Relaxed structures: CO2

In CO2, every O atom was replaced by S, Se or Te. Each began in the structure of CO2, and the atoms and the lattice relaxed within its symmetry.

CO2 (P42/mnm), relaxed in rev-vdW-DF2 (CP2K):
{"group": "P4_2/mnm", "cell": {"a": 4.211, "c": 4.747}, "sites": [["C", "2b", 0, 0, 0.5], ["O", "4g", 0.1973, 0.1973, 0.5]]}

CS2 (P42/mnm), relaxed in rev-vdW-DF2 (CP2K):
{"group": "P4_2/mnm", "cell": {"a": 5.24, "c": 5.814}, "sites": [["C", "2b", 0, 0, 0.5], ["S", "4g", 0.2108, 0.2108, 0.5]]}

CSe2 (P42/mnm), relaxed in rev-vdW-DF2 (CP2K) (doubtful: it relaxed to a cell whose proportions differ from the given one's by over 8%):
{"group": "P4_2/mnm", "cell": {"a": 5.719, "c": 5.672}, "sites": [["C", "2b", 0, 0, 0.5], ["Se", "4g", 0.2114, 0.2114, 0.5]]}

CTe2 (P42/mnm), unstable to distortion according to a learned potential, relaxed in rev-vdW-DF2 (CP2K):
{"group": "P4_2/mnm", "cell": {"a": 6.876, "c": 4.59}, "sites": [["C", "2b", 0, 0, 0.5], ["Te", "4g", 0.1989, 0.1989, 0.5]]}
